Relaxed structures from a DFT study of 3C-SiC (F-43m) with B on 0.926% of the Si sites (4.5×10²⁰ cm⁻³); periodic array of neutral dopants, at the undoped r2SCAN lattice

They can include metastable forms, forms that only their symmetry keeps from distorting, and reference structures, such as a clean host or a free molecule. Many lattices were held, and may come from another functional.

A doped cell (1 B, 108 C and 107 Si atoms), relaxed in r2SCAN on the undoped crystal's lattice:
216
Lattice="13.07 0 0 0 13.07 0 0 0 13.07" pbc="T T T"
B 0 0 0
Si 4.351 0 0
Si 8.719 0 0
Si 2.144 2.144 0.004
Si 6.535 2.176 0
Si 4.348 4.348 0
Si 8.723 4.348 0
Si 0 4.351 0
Si 2.176 6.535 0
Si 6.535 6.535 0
Si 10.894 6.535 0
Si 0 8.719 0
Si 4.348 8.723 0
Si 8.723 8.723 0
Si 6.535 10.894 0
Si 10.926 10.926 0.004
C 1.02 1.02 1.02
C 12.05 12.05 1.02
C 5.445 1.089 1.089
C 9.805 1.088 1.088
C 3.254 3.254 1.086
C 7.626 3.266 1.088
C 11.982 3.265 1.088
C 1.089 5.445 1.089
C 5.443 5.443 1.088
C 9.804 5.444 1.088
C 3.266 7.626 1.088
C 7.627 7.627 1.088
C 11.982 7.625 1.089
C 1.088 9.805 1.088
C 5.444 9.804 1.088
C 9.816 9.816 1.086
C 3.265 11.982 1.088
C 7.625 11.982 1.089
Si 2.144 0.004 2.144
Si 0.004 2.144 2.144
Si 13.067 10.926 2.144
Si 10.926 13.067 2.144
Si 6.535 0 2.176
Si 4.349 2.174 2.174
Si 8.719 2.174 2.174
Si 2.174 4.349 2.174
Si 6.534 4.354 2.176
Si 10.896 4.351 2.174
Si 0 6.535 2.176
Si 4.354 6.534 2.176
Si 8.716 6.536 2.176
Si 2.174 8.719 2.174
Si 6.536 8.716 2.176
Si 10.896 8.721 2.174
Si 4.351 10.896 2.174
Si 8.721 10.896 2.174
C 3.254 1.086 3.254
C 7.626 1.088 3.266
C 11.982 1.088 3.265
C 1.086 3.254 3.254
C 5.444 3.265 3.265
C 9.804 3.266 3.266
C 3.265 5.444 3.265
C 7.625 5.445 3.266
C 11.982 5.444 3.266
C 1.088 7.626 3.266
C 5.445 7.625 3.266
C 9.805 7.626 3.265
C 3.266 9.804 3.266
C 7.626 9.805 3.265
C 11.984 9.816 3.254
C 1.088 11.982 3.265
C 5.444 11.982 3.266
C 9.816 11.984 3.254
Si 4.348 0 4.348
Si 8.723 0 4.348
Si 2.174 2.174 4.349
Si 0 4.348 4.348
Si 0 8.723 4.348
Si 10.896 10.896 4.349
Si 0 0 4.351
Si 6.534 2.176 4.354
Si 10.896 2.174 4.351
Si 4.354 4.354 4.354
Si 8.715 4.355 4.355
Si 2.176 6.534 4.354
Si 6.535 6.535 4.355
Si 10.894 6.536 4.354
Si 4.355 8.715 4.355
Si 8.716 8.716 4.354
Si 2.174 10.896 4.351
Si 6.536 10.894 4.354
C 1.089 1.089 5.445
C 5.443 1.088 5.443
C 9.804 1.088 5.444
C 3.265 3.265 5.444
C 7.625 3.266 5.445
C 11.982 3.266 5.444
C 1.088 5.443 5.443
C 5.445 5.445 5.445
C 9.804 5.445 5.445
C 3.266 7.625 5.445
C 7.625 7.625 5.445
C 11.982 7.627 5.443
C 1.088 9.804 5.444
C 5.445 9.804 5.445
C 9.805 9.805 5.444
C 3.266 11.982 5.444
C 7.627 11.982 5.443
C 11.982 11.982 5.445
Si 2.176 0 6.535
Si 6.535 0 6.535
Si 10.894 0 6.535
Si 0 2.176 6.535
Si 4.354 2.176 6.534
Si 8.716 2.176 6.536
Si 2.176 4.354 6.534
Si 6.535 4.355 6.535
Si 10.894 4.354 6.536
Si 0 6.535 6.535
Si 4.355 6.535 6.535
Si 8.715 6.535 6.535
Si 2.176 8.716 6.536
Si 6.535 8.715 6.535
Si 10.894 8.716 6.534
Si 0 10.894 6.535
Si 4.354 10.894 6.536
Si 8.716 10.894 6.534
C 3.266 1.088 7.626
C 7.627 1.088 7.627
C 11.982 1.089 7.625
C 1.088 3.266 7.626
C 5.445 3.266 7.625
C 9.805 3.265 7.626
C 3.266 5.445 7.625
C 7.625 5.445 7.625
C 11.982 5.443 7.627
C 1.088 7.627 7.627
C 5.445 7.625 7.625
C 9.804 7.625 7.625
C 3.265 9.805 7.626
C 7.625 9.804 7.625
C 11.982 9.804 7.626
C 1.089 11.982 7.625
C 5.443 11.982 7.627
C 9.804 11.982 7.626
Si 0 0 8.719
Si 4.348 0 8.723
Si 8.723 0 8.723
Si 2.174 2.174 8.719
Si 6.536 2.176 8.716
Si 10.896 2.174 8.721
Si 0 4.348 8.723
Si 4.355 4.355 8.715
Si 8.716 4.354 8.716
Si 2.176 6.536 8.716
Si 6.535 6.535 8.715
Si 10.894 6.534 8.716
Si 0 8.723 8.723
Si 4.354 8.716 8.716
Si 8.715 8.715 8.715
Si 2.174 10.896 8.721
Si 6.534 10.894 8.716
Si 10.896 10.896 8.719
C 1.088 1.088 9.805
C 5.444 1.088 9.804
C 9.816 1.086 9.816
C 3.266 3.266 9.804
C 7.626 3.265 9.805
C 11.984 3.254 9.816
C 1.088 5.444 9.804
C 5.445 5.445 9.804
C 9.805 5.444 9.805
C 3.265 7.626 9.805
C 7.625 7.625 9.804
C 11.982 7.626 9.804
C 1.086 9.816 9.816
C 5.444 9.805 9.805
C 9.804 9.804 9.804
C 3.254 11.984 9.816
C 7.626 11.982 9.804
C 11.982 11.982 9.805
Si 6.535 0 10.894
Si 10.926 0.004 10.926
Si 13.067 2.144 10.926
Si 4.351 2.174 10.896
Si 8.721 2.174 10.896
Si 10.896 4.349 10.896
Si 2.174 4.351 10.896
Si 6.536 4.354 10.894
Si 0 6.535 10.894
Si 4.354 6.536 10.894
Si 8.716 6.534 10.894
Si 2.174 8.721 10.896
Si 6.534 8.716 10.894
Si 10.896 8.719 10.896
Si 0.004 10.926 10.926
Si 4.349 10.896 10.896
Si 8.719 10.896 10.896
Si 2.144 13.067 10.926
C 12.05 1.02 12.05
C 3.265 1.088 11.982
C 7.625 1.089 11.982
C 1.088 3.265 11.982
C 5.444 3.266 11.982
C 9.816 3.254 11.984
C 3.266 5.444 11.982
C 7.627 5.443 11.982
C 11.982 5.445 11.982
C 1.089 7.625 11.982
C 5.443 7.627 11.982
C 9.804 7.626 11.982
C 3.254 9.816 11.984
C 7.626 9.804 11.982
C 11.982 9.805 11.982
C 1.02 12.05 12.05
C 5.445 11.982 11.982
C 9.805 11.982 11.982
Si 10.926 2.144 13.067
Si 2.144 10.926 13.067
